Relaxed structures: AgP3O8

Films of AgP3O8 with (110) faces were cut to different thicknesses. Each has the bulk's composition, and bare surfaces. Indices refer to the conventional cell of the ordered crystal (C2/m). The in-plane lattice was held at the bulk's, and all atoms relaxed.

AgP3O8 (C2/m), relaxed in PBEsol:
{"group": "C2/m", "cell": {"a": 7.659, "b": 4.865, "c": 7.973, "beta": 96.03}, "sites": [["Ag", "2a", 0, 0, 0], ["O", "4i", 0.2103, 0, 0.4609], ["O", "4i", 0.2498, 0.5, 0.8612], ["O", "8j", 0.0451, 0.2431, 0.6527], ["P", "2c", 0, 0, 0.5], ["P", "4i", 0.1684, 0.5, 0.6839]]}

AgP3O8 (C2/m), relaxed in r2SCAN:
{"group": "C2/m", "cell": {"a": 7.594, "b": 4.857, "c": 7.735, "beta": 93.06}, "sites": [["Ag", "2a", 0, 0, 0], ["O", "4i", 0.213, 0, 0.4602], ["O", "4i", 0.2337, 0.5, 0.8688], ["O", "8j", 0.0369, 0.2436, 0.6563], ["P", "2c", 0, 0, 0.5], ["P", "4i", 0.1588, 0.5, 0.689]]}

AgP3O8 (C2/m), relaxed in r2SCAN+D3(BJ)-ATM (doubtful: it relaxed to a cell whose proportions differ from the given one's by over 8%):
{"group": "C2/m", "cell": {"a": 7.539, "b": 4.857, "c": 7.536, "beta": 91.25}, "sites": [["Ag", "2a", 0, 0, 0], ["O", "4i", 0.2157, 0, 0.4612], ["O", "4i", 0.2237, 0.5, 0.8772], ["O", "8j", 0.0305, 0.2436, 0.6605], ["P", "2c", 0, 0, 0.5], ["P", "4i", 0.1523, 0.5, 0.6937]]}

The (110) surface of AgP3O8 (C2/m), 4.1 Å film, relaxed in HSE06:
12
Lattice="8.2617 -0.0236 0 -0.4269 4.5219 0 0 0 15.7189" pbc="T T F"
O 3.674 3.49 6.491
O 1.116 3.99 6.684
O 5.438 1.811 7.169
P 2.468 4.252 7.219
O 3.081 1.249 7.361
Ag -0.006 2.62 7.859
P 4.125 2.608 7.859
O 5.169 3.967 8.358
P 5.782 0.964 8.5
O 2.812 3.405 8.55
O 7.133 1.226 9.035
O 4.575 1.726 9.228

The (110) surface of AgP3O8 (C2/m), 4.1 Å film, relaxed in PBEsol:
12
Lattice="7.973 -0.0001 0 -0.402 4.5191 0 0 0 15.7189" pbc="T T F"
O 3.565 3.53 6.481
O 0.981 4.019 6.652
O 5.293 1.788 7.154
P 2.339 4.286 7.21
O 2.897 1.304 7.337
Ag 0 2.619 7.859
P 3.986 2.619 7.859
O 5.076 3.933 8.381
P 5.634 0.952 8.509
O 2.68 3.45 8.564
O 6.992 1.218 9.067
O 4.408 1.707 9.238

The (110) surface of AgP3O8 (C2/m), 4.1 Å film, relaxed in r2SCAN:
12
Lattice="7.7341 0.161 0 -0.2987 4.4976 0 0 0 15.7189" pbc="T T F"
O 3.527 3.613 6.487
O 0.96 4.141 6.646
O 5.207 1.831 7.172
P 2.311 4.386 7.194
O 2.807 1.412 7.332
Ag 0.053 2.611 7.859
P 3.92 2.692 7.859
O 5.033 3.972 8.387
P 5.528 0.998 8.525
O 2.633 3.552 8.547
O 6.88 1.242 9.073
O 4.313 1.771 9.232

The (110) surface of AgP3O8 (C2/m), 4.1 Å film, relaxed in r2SCAN+D3(BJ)-ATM:
12
Lattice="7.5302 0.2571 0 -0.2356 4.4782 0 0 0 15.7189" pbc="T T F"
O 3.477 3.661 6.487
O 0.911 4.207 6.638
O 5.12 1.849 7.173
P 2.263 4.44 7.187
O 2.712 1.484 7.325
Ag 0.083 2.603 7.859
P 3.849 2.731 7.859
O 4.985 3.979 8.394
P 5.434 1.022 8.532
O 2.577 3.614 8.546
O 6.786 1.255 9.08
O 4.22 1.801 9.232

The (110) surface of AgP3O8 (C2/m), 8.2 Å film, relaxed in HSE06:
24
Lattice="8.2617 -0.0236 0 -0.4269 4.5219 0 0 0 19.819" pbc="T T F"
O 6.533 3.207 6.738
Ag 0.656 0.227 6.83
O 1.606 2.352 6.812
O 4.09 2.66 7.118
P 2.597 3.057 7.641
P 5.528 2.746 7.682
O 2.535 4.512 7.808
O 5.727 1.299 8.248
O 5.449 3.575 9.035
O 7.992 0.502 9.106
O 2.686 2.397 9.154
P 6.557 0.467 9.304
P 2.113 2.847 10.515
O 5.984 0.917 10.665
O 0.679 2.812 10.713
O 2.794 4.261 10.784
O 2.944 2.015 11.571
O 5.709 3.324 12.011
P 3.143 0.567 12.137
P 6.073 0.256 12.178
O 4.581 0.654 12.701
O 7.064 0.962 13.007
Ag -0.247 3.11 12.989
O 2.137 0.106 13.081

The (110) surface of AgP3O8 (C2/m), 8.2 Å film, relaxed in PBEsol:
24
Lattice="7.973 -0.0001 0 -0.402 4.5191 0 0 0 19.819" pbc="T T F"
Ag 0.595 0.286 6.846
O 1.517 2.34 6.752
O 6.467 3.23 6.772
O 4.004 2.682 7.071
P 2.495 3.065 7.6
P 5.428 2.761 7.697
O 2.837 0.012 7.778
O 5.585 1.287 8.245
O 2.596 2.388 9.125
O 5.317 3.565 9.078
O 7.854 0.516 9.181
P 6.405 0.476 9.349
P 1.97 2.861 10.469
O 0.521 2.822 10.638
O 5.779 0.949 10.694
O 2.656 4.291 10.741
O 2.79 2.05 11.574
O 5.538 3.325 12.041
P 2.947 0.576 12.122
P 5.88 0.272 12.219
O 4.371 0.655 12.748
O 1.908 0.108 13.046
Ag -0.193 3.052 12.973
O 6.858 0.998 13.067

The (110) surface of AgP3O8 (C2/m), 8.2 Å film, relaxed in r2SCAN:
24
Lattice="7.7341 0.161 0 -0.2987 4.4976 0 0 0 19.819" pbc="T T F"
O 1.559 2.584 6.604
Ag 0.518 0.528 6.7
O 6.488 3.128 6.881
O 4 2.83 7.113
P 2.483 3.26 7.53
O 2.765 0.217 7.718
P 5.392 2.769 7.775
O 5.384 1.312 8.363
O 2.427 2.562 9.036
O -0.017 0.494 9.108
O 5.351 3.583 9.146
P 6.299 0.519 9.398
P 1.893 2.977 10.421
O 0.474 2.841 10.711
O 2.541 4.411 10.673
O 5.765 0.934 10.783
O 2.808 2.185 11.456
P 2.8 0.727 12.044
O 5.426 3.279 12.101
P 5.709 0.237 12.289
O 4.191 0.667 12.706
O 1.704 0.368 12.938
Ag -0.061 2.808 13.119
O 6.633 0.913 13.215

The (110) surface of AgP3O8 (C2/m), 12.3 Å film, relaxed in HSE06:
36
Lattice="8.2617 -0.0236 0 -0.4269 4.5219 0 0 0 23.9191" pbc="T T F"
O 0.845 3.369 6.22
O 4.885 2.209 6.658
Ag 7.167 2.308 6.718
O 3.245 3.793 6.92
P 1.789 4.231 6.934
O 1.908 1.006 7.509
P 4.252 2.759 7.902
O 5.33 3.784 8.501
O 4.567 1.397 8.826
O 7.141 1.285 8.911
O 3.017 3.039 9.045
P 5.857 0.661 9.232
P 2.8 2.839 10.603
O 5.681 0.351 10.746
O 1.465 2.297 10.876
O 4.014 2.046 11.13
O 2.936 4.276 11.199
Ag 0.415 0.718 11.96
P 4.546 0.706 11.96
O 5.728 1.657 12.72
O 4.651 3.888 12.789
O 7.2 3.637 13.043
O 3.411 1.06 13.173
P 5.865 3.094 13.316
P 3.234 0.75 14.687
O 5.647 2.895 14.874
O 1.951 0.127 15.009
O 4.524 0.014 15.093
O 3.335 2.149 15.418
P 4.413 3.174 16.017
O 7.183 0.405 16.41
P 6.876 1.702 16.985
O 5.42 2.14 16.999
Ag 1.497 3.625 17.201
O 3.78 3.724 17.261
O 7.82 2.565 17.699

The (110) surface of AgP3O8 (C2/m), 12.3 Å film, relaxed in PBEsol:
36
Lattice="7.973 -0.0001 0 -0.402 4.5191 0 0 0 23.9191" pbc="T T F"
O 0.74 3.55 6.273
O 4.808 2.159 6.628
Ag 7.041 2.26 6.837
O 3.228 3.829 6.867
P 1.798 4.377 6.886
O 2.021 1.252 7.318
P 4.136 2.709 7.866
O 5.251 3.711 8.507
O 4.403 1.334 8.816
O 7.015 1.241 8.935
O 2.891 3.082 9.016
P 5.714 0.607 9.232
P 2.667 2.854 10.582
O 5.528 0.298 10.76
O 1.327 2.281 10.842
O 3.91 2.074 11.099
O 2.763 4.3 11.203
Ag 0.402 0.718 11.96
P 4.388 0.718 11.96
O 5.612 1.656 12.716
O 4.465 3.882 12.82
O 7.048 3.675 13.078
O 3.249 1.138 13.159
P 5.708 3.102 13.337
P 3.063 0.83 14.688
O 5.484 2.874 14.903
O 1.762 0.196 14.984
O 4.374 0.103 15.104
O 3.124 2.245 15.412
P 4.239 3.247 16.053
O 6.756 0.185 16.601
P 6.577 1.579 17.033
O 5.147 2.127 17.052
Ag 1.334 3.696 17.082
O 3.567 3.797 17.291
O 7.635 2.406 17.646

The (110) surface of AgP3O8 (C2/m), 12.3 Å film, relaxed in r2SCAN:
36
Lattice="7.7341 0.161 0 -0.2987 4.4976 0 0 0 23.9191" pbc="T T F"
O 0.768 3.732 6.059
O 4.699 2.269 6.637
Ag 7.057 2.237 6.815
P 1.771 4.534 6.769
O 3.184 4.016 6.913
O 1.81 1.397 7.251
P 4.104 2.83 7.89
O 5.238 3.789 8.514
O 4.373 1.446 8.82
O 6.955 1.277 8.985
O 2.871 3.168 9.011
P 5.64 0.686 9.259
P 2.62 2.959 10.566
O 5.421 0.371 10.773
O 1.279 2.421 10.826
O 3.836 2.163 11.102
O 2.754 4.4 11.173
Ag 0.404 0.724 11.96
P 4.272 0.805 11.96
O 5.49 1.707 12.746
O 4.409 3.944 12.817
O 3.122 1.239 13.146
O 6.966 3.686 13.093
P 5.624 3.148 13.353
P 2.903 0.924 14.66
O 1.588 0.333 14.934
O 5.373 2.94 14.908
O 4.17 0.164 15.099
O 3.006 2.319 15.405
P 4.14 3.278 16.029
O 6.733 0.213 16.668
O 5.06 2.092 17.007
P 6.473 1.573 17.15
Ag 1.188 3.871 17.104
O 3.545 3.838 17.282
O 7.477 2.376 17.86
